Relaxed structures: ScCu2InO4

Films of ScCu2InO4 with (11-20) faces were cut to different thicknesses. Each has the bulk's composition, and bare surfaces. The in-plane lattice was held at the bulk's, and all atoms relaxed.

The (11-20) surface of ScCu2InO4 (P-3m1), 4.8 Å film, relaxed in LDA (VASP):
24
Lattice="11.3374 0 0 0 5.5812 0 0 0 16.2223" pbc="T T F"
O 10.27 1.083 6.502
O 1.067 4.498 6.502
O 6.69 1.09 6.614
In 0 2.791 6.55
Sc 5.669 2.791 6.64
O 4.647 4.491 6.614
Cu 8.475 1.184 6.716
Cu 2.862 4.397 6.716
In 0 0 8.111
Sc 5.669 0 8.111
O 1.115 1.812 8.111
O 4.667 1.878 8.111
Cu 2.89 2.035 8.111
Cu 8.447 3.546 8.111
O 6.67 3.703 8.111
O 10.222 3.77 8.111
Cu 8.475 1.184 9.506
Cu 2.862 4.397 9.506
O 6.69 1.09 9.608
Sc 5.669 2.791 9.582
O 4.647 4.491 9.608
O 10.27 1.083 9.72
In 0 2.791 9.672
O 1.067 4.498 9.72

The (11-20) surface of ScCu2InO4 (P-3m1), 6.4 Å film, relaxed in LDA (VASP):
32
Lattice="11.3374 0 0 0 5.5812 0 0 0 17.8335" pbc="T T F"
O 10.278 1.091 6.432
O 1.059 4.49 6.432
O 6.709 1.103 6.6
In 0 2.791 6.632
O 4.628 4.478 6.6
Cu 8.492 1.18 6.695
Cu 2.845 4.401 6.695
Sc 5.669 2.791 6.785
Sc 5.669 0 7.935
In 0 0 7.959
O 1.086 1.832 8.189
O 4.668 1.843 8.176
O 6.669 3.738 8.176
O 10.251 3.749 8.189
Cu 2.882 1.883 8.297
Cu 8.455 3.699 8.297
Cu 8.455 0.908 9.537
Cu 2.882 4.673 9.537
O 10.251 0.959 9.644
O 1.086 4.623 9.644
O 6.669 0.948 9.658
O 4.668 4.633 9.658
In 0 2.791 9.875
Sc 5.669 2.791 9.899
Sc 5.669 0 11.048
Cu 2.845 1.611 11.139
Cu 8.492 3.971 11.139
In 0 0 11.202
O 4.628 1.688 11.233
O 6.709 3.894 11.233
O 1.059 1.699 11.402
O 10.278 3.882 11.402

The (11-20) surface of ScCu2InO4 (P-3m1), 8.1 Å film, relaxed in LDA (VASP):
40
Lattice="11.3374 0 0 0 5.5812 0 0 0 19.4447" pbc="T T F"
O 10.277 1.081 6.455
O 1.06 4.501 6.455
O 6.712 1.098 6.65
In 0 2.791 6.553
O 4.626 4.483 6.65
Cu 8.493 1.186 6.708
Sc 5.669 2.791 6.716
Cu 2.844 4.395 6.708
In 0 0 8.023
Sc 5.669 0 8.048
O 1.094 1.838 8.119
O 4.663 1.861 8.139
O 6.674 3.72 8.139
O 10.244 3.743 8.119
Cu 2.882 1.966 8.238
Cu 8.456 3.615 8.238
O 6.647 0.934 9.722
O 10.271 0.924 9.722
Cu 8.45 0.997 9.722
In 0 2.791 9.722
Sc 5.669 2.791 9.722
Cu 2.887 4.584 9.722
O 4.69 4.647 9.722
O 1.066 4.657 9.722
Cu 2.882 1.966 11.206
Cu 8.456 3.615 11.206
O 1.094 1.838 11.326
O 4.663 1.861 11.305
O 6.674 3.72 11.305
O 10.244 3.743 11.326
In 0 0 11.422
Sc 5.669 0 11.396
Cu 8.493 1.186 12.736
Sc 5.669 2.791 12.728
Cu 2.844 4.395 12.736
O 6.712 1.098 12.795
O 4.626 4.483 12.795
In 0 2.791 12.892
O 10.277 1.081 12.989
O 1.06 4.501 12.989
